Relaxed structures: AuI

One point defect at a time was put into AuI: I vacancy; Au vacancy (site 1 of 2); Au vacancy (site 2 of 2). The perfect cell has 32 atoms. Its lattice was held, and the atoms relaxed.

AuI (C2/m), relaxed in rVV10 (our DFT code):
{"group": "C2/m", "cell": {"a": 7.677, "b": 5.865, "c": 6.381, "beta": 98.91}, "sites": [["Au", "2a", 0, 0, 0], ["Au", "2b", 0, 0.5, 0], ["I", "4i", 0.2119, 0, 0.7061]]}

AuI (C2/m), relaxed in r2SCAN+D3(BJ) (VASP) (doubtful: it relaxed to a cell whose proportions differ from the given one's by over 8%):
{"group": "C2/m", "cell": {"a": 7.203, "b": 5.827, "c": 6.675, "beta": 96.68}, "sites": [["Au", "2a", 0, 0, 0], ["Au", "2b", 0, 0.5, 0], ["I", "4i", 0.2191, 0, 0.7146]]}

A neutral I vacancy in AuI (C2/m), 32-atom cell, relaxed in rVV10 (our DFT code):
31
Lattice="6.6468 -5.8651 6.3492 6.6468 5.8651 6.3492 -8.7075 -5.8651 6.2462" pbc="T T T"
I 4.451 -2.613 4.487
I 4.451 2.613 4.487
I -2.624 -2.621 4.579
Au -4.746 -2.925 6.201
Au -0.715 -2.852 6.433
Au 2.568 -2.845 6.368
Au 6.417 0 6.518
Au -0.57 0 6.787
Au 2.073 0 6.773
I 4.822 -5.865 7.889
I -2.857 -5.865 7.957
I 4.435 0 8.27
I 0.974 -3.399 8.444
I 0.038 0 10.5
I 7.601 0 10.596
I 4.023 -3.244 10.928
I -0.296 -5.865 10.987
Au -1.992 0 12.237
Au -2.205 -8.789 12.436
Au -2.205 -2.941 12.436
Au 1.914 0 12.395
Au 5.75 0 12.508
Au 9.481 0 12.474
Au 1.901 -2.94 12.55
Au 1.726 -5.865 12.732
Au 9.215 -3.02 12.717
Au 5.932 -3.013 12.782
I -0.204 -9.022 14.21
I -0.204 -2.709 14.21
I 3.639 -5.865 14.563
I 7.621 -2.466 14.793

A neutral I vacancy in AuI (C2/m), 32-atom cell, relaxed in r2SCAN+D3(BJ) (VASP) (doubtful: it relaxed to a cell whose proportions differ from the given one's by over 8%):
31
Lattice="6.3015 -5.8267 6.7481 6.3015 5.8267 6.7481 -8.1027 -5.8267 6.4791" pbc="T T T"
I -2.324 -2.637 4.833
I 4.214 -2.615 4.831
I 4.214 2.615 4.831
Au -4.367 -2.904 6.455
Au 6.137 -2.902 6.587
Au 6.137 2.902 6.587
Au 2.435 -2.804 6.735
Au -0.562 -2.803 6.752
Au 6.181 0 6.834
Au -0.486 0 7.125
Au 2.102 0 7.12
I -2.637 -5.827 8.27
I 4.488 -5.827 8.391
I 4.347 0 8.66
I 0.951 -3.258 8.858
I 0.097 0 11.193
I 7.297 0 11.298
I -0.061 -5.827 11.489
I 3.977 -3.19 11.581
Au 1.901 0 13.08
Au 1.935 -2.923 13.203
Au 5.559 0 13.238
Au 8.977 0 13.279
Au 1.762 -5.827 13.353
Au 5.739 -3.024 13.5
Au 8.737 -3.023 13.483
I -0.078 -8.92 14.876
I -0.078 -2.733 14.876
I 3.486 -5.827 15.286
I 7.252 -2.569 15.606
Au 4.481 -5.827 19.711

A neutral Au vacancy (site 1 of 2) in AuI (C2/m), 32-atom cell, relaxed in rVV10 (our DFT code):
{"group": "C2/m", "cell": {"a": 18.384, "b": 11.73, "c": 12.763, "beta": 124.4}, "sites": [["Au", "2b", 0, 0.5, 0], ["Au", "2c", 0, 0, 0.5], ["Au", "2d", 0, 0.5, 0.5], ["Au", "4g", 0, 0.2426, 0], ["Au", "4h", 0, 0.2498, 0.5], ["Au", "4i", 0.2442, 0, 0.2434], ["Au", "4i", 0.2498, 0.5, 0.2484], ["Au", "8j", 0.2487, 0.249, 0.2503], ["I", "4i", 0.0937, 0, 0.2243], ["I", "4i", 0.1053, 0, 0.7528], ["I", "4i", 0.1063, 0.5, 0.2525], ["I", "4i", 0.108, 0.5, 0.7519], ["I", "8j", 0.1434, 0.247, 0.9976], ["I", "8j", 0.1441, 0.2448, 0.497]]}

A neutral Au vacancy (site 1 of 2) in AuI (C2/m), 32-atom cell, relaxed in r2SCAN+D3(BJ) (VASP) (doubtful: it relaxed to a cell whose proportions differ from the given one's by over 8%):
{"group": "C2/m", "cell": {"a": 18.466, "b": 11.653, "c": 13.349, "beta": 129.21}, "sites": [["Au", "2b", 0, 0.5, 0], ["Au", "2c", 0, 0, 0.5], ["Au", "2d", 0, 0.5, 0.5], ["Au", "4g", 0, 0.247, 0], ["Au", "4h", 0, 0.25, 0.5], ["Au", "4i", 0.2461, 0, 0.2438], ["Au", "4i", 0.2496, 0.5, 0.2484], ["Au", "8j", 0.2479, 0.2481, 0.249], ["I", "4i", 0.1022, 0, 0.2339], ["I", "4i", 0.1092, 0, 0.7521], ["I", "4i", 0.1098, 0.5, 0.7516], ["I", "4i", 0.1102, 0.5, 0.2523], ["I", "8j", 0.1393, 0.2461, 0.9971], ["I", "8j", 0.1408, 0.2467, 0.4988]]}

A neutral Au vacancy (site 2 of 2) in AuI (C2/m), 32-atom cell, relaxed in rVV10 (our DFT code):
{"group": "C2/m", "cell": {"a": 18.384, "b": 11.73, "c": 12.763, "beta": 124.4}, "sites": [["Au", "2b", 0, 0.5, 0], ["Au", "2c", 0, 0, 0.5], ["Au", "2d", 0, 0.5, 0.5], ["Au", "4g", 0, 0.2438, 0], ["Au", "4h", 0, 0.2502, 0.5], ["Au", "4i", 0.2457, 0, 0.2475], ["Au", "4i", 0.2478, 0.5, 0.2464], ["Au", "8j", 0.2474, 0.2489, 0.2463], ["I", "4i", 0.1342, 0, 0.9991], ["I", "4i", 0.1431, 0.5, 0.9947], ["I", "4i", 0.1446, 0.5, 0.4991], ["I", "4i", 0.146, 0, 0.5013], ["I", "8j", 0.1042, 0.2445, 0.2512], ["I", "8j", 0.1069, 0.2457, 0.7529]]}

A neutral Au vacancy (site 2 of 2) in AuI (C2/m), 32-atom cell, relaxed in r2SCAN+D3(BJ) (VASP) (doubtful: it relaxed to a cell whose proportions differ from the given one's by over 8%):
{"group": "C2/m", "cell": {"a": 18.466, "b": 11.653, "c": 13.349, "beta": 129.21}, "sites": [["Au", "2b", 0, 0.5, 0], ["Au", "2c", 0, 0, 0.5], ["Au", "2d", 0, 0.5, 0.5], ["Au", "4g", 0, 0.2476, 0], ["Au", "4h", 0, 0.25, 0.5], ["Au", "4i", 0.2466, 0.5, 0.2454], ["Au", "4i", 0.2469, 0, 0.2493], ["Au", "8j", 0.2465, 0.248, 0.2449], ["I", "4i", 0.1349, 0, 0.0004], ["I", "4i", 0.1386, 0.5, 0.994], ["I", "4i", 0.1399, 0.5, 0.4975], ["I", "4i", 0.1429, 0, 0.5027], ["I", "8j", 0.1077, 0.2437, 0.2505], ["I", "8j", 0.1108, 0.2459, 0.7523]]}
